Relaxed structures: AgCuIn4

In AgCuIn4, one Cu atom in 4 was replaced by Li, Zn or Pt. All runs used one cell of 24 atoms, in which the atoms and the lattice relaxed.

AgCuIn4 (Fmmm), relaxed in r2SCAN:
{"group": "Fmmm", "cell": {"a": 9.522, "b": 9.528, "c": 11.202}, "sites": [["Ag", "8e", 0.25, 0.25, 0], ["Cu", "8f", 0.25, 0.25, 0.25], ["In", "16m", 0, 0.1593, 0.3632], ["In", "16n", 0.1593, 0, 0.1366]]}

AgCuIn4 (Fmmm), relaxed in PBEsol:
{"group": "Fmmm", "cell": {"a": 9.424, "b": 9.426, "c": 11.159}, "sites": [["Ag", "8e", 0.25, 0.25, 0], ["Cu", "8f", 0.25, 0.25, 0.25], ["In", "16m", 0, 0.1598, 0.3639], ["In", "16n", 0.1597, 0, 0.136]]}

Li substituting for Cu in AgCuIn4 (Fmmm), 1 in 4, relaxed in r2SCAN:
{"group": "C222", "cell": {"a": 9.546, "b": 11.24, "c": 9.564}, "sites": [["Ag", "4g", 0, 0.2523, 0], ["Ag", "4h", 0, 0.2509, 0.5], ["Cu", "2a", 0, 0, 0], ["Cu", "2c", 0, 0.5, 0.5], ["Cu", "2d", 0, 0, 0.5], ["In", "8l", 0.0879, 0.1142, 0.7497], ["In", "8l", 0.0919, 0.3862, 0.7473], ["In", "8l", 0.2466, 0.1141, 0.0901], ["In", "8l", 0.2491, 0.1133, 0.4097], ["Li", "2b", 0, 0.5, 0]]}

Li substituting for Cu in AgCuIn4 (Fmmm), 1 in 4, relaxed in PBEsol:
{"group": "C222", "cell": {"a": 9.44, "b": 11.206, "c": 9.454}, "sites": [["Ag", "4g", 0, 0.252, 0], ["Ag", "4h", 0, 0.2505, 0.5], ["Cu", "2a", 0, 0, 0], ["Cu", "2c", 0, 0.5, 0.5], ["Cu", "2d", 0, 0, 0.5], ["In", "8l", 0.0879, 0.1145, 0.7499], ["In", "8l", 0.0908, 0.3852, 0.7478], ["In", "8l", 0.2472, 0.1148, 0.0894], ["In", "8l", 0.2495, 0.114, 0.4104], ["Li", "2b", 0, 0.5, 0]]}

Zn substituting for Cu in AgCuIn4 (Fmmm), 1 in 4, relaxed in r2SCAN:
{"group": "C222", "cell": {"a": 9.555, "b": 11.222, "c": 9.594}, "sites": [["Ag", "4g", 0, 0.2547, 0], ["Ag", "4h", 0, 0.2486, 0.5], ["Cu", "2a", 0, 0, 0], ["Cu", "2c", 0, 0.5, 0.5], ["Cu", "2d", 0, 0, 0.5], ["In", "8l", 0.089, 0.1142, 0.7506], ["In", "8l", 0.0938, 0.3861, 0.7434], ["In", "8l", 0.2424, 0.1143, 0.093], ["In", "8l", 0.2496, 0.1134, 0.4094], ["Zn", "2b", 0, 0.5, 0]]}

Zn substituting for Cu in AgCuIn4 (Fmmm), 1 in 4, relaxed in PBEsol:
{"group": "C222", "cell": {"a": 9.457, "b": 11.179, "c": 9.491}, "sites": [["Ag", "4g", 0, 0.2545, 0], ["Ag", "4h", 0, 0.2484, 0.5], ["Cu", "2a", 0, 0, 0], ["Cu", "2c", 0, 0.5, 0.5], ["Cu", "2d", 0, 0, 0.5], ["In", "8l", 0.0888, 0.1146, 0.7507], ["In", "8l", 0.0931, 0.3853, 0.7438], ["In", "8l", 0.2429, 0.115, 0.0925], ["In", "8l", 0.2499, 0.114, 0.4098], ["Zn", "2b", 0, 0.5, 0]]}

Pt substituting for Cu in AgCuIn4 (Fmmm), 1 in 4, relaxed in r2SCAN:
{"group": "C222", "cell": {"a": 9.556, "b": 11.294, "c": 9.47}, "sites": [["Ag", "4g", 0, 0.241, 0], ["Ag", "4h", 0, 0.2491, 0.5], ["Cu", "2a", 0, 0, 0], ["Cu", "2c", 0, 0.5, 0.5], ["Cu", "2d", 0, 0, 0.5], ["In", "8l", 0.0897, 0.385, 0.7493], ["In", "8l", 0.0946, 0.1115, 0.7479], ["In", "8l", 0.248, 0.3857, 0.0914], ["In", "8l", 0.2494, 0.3862, 0.4095], ["Pt", "2b", 0, 0.5, 0]]}

Pt substituting for Cu in AgCuIn4 (Fmmm), 1 in 4, relaxed in PBEsol:
{"group": "C222", "cell": {"a": 9.453, "b": 11.239, "c": 9.381}, "sites": [["Ag", "4g", 0, 0.242, 0], ["Ag", "4h", 0, 0.2492, 0.5], ["Cu", "2a", 0, 0, 0], ["Cu", "2c", 0, 0.5, 0.5], ["Cu", "2d", 0, 0, 0.5], ["In", "8l", 0.0897, 0.3843, 0.7491], ["In", "8l", 0.0935, 0.1124, 0.7482], ["In", "8l", 0.2487, 0.3851, 0.0912], ["In", "8l", 0.2496, 0.3857, 0.41], ["Pt", "2b", 0, 0.5, 0]]}
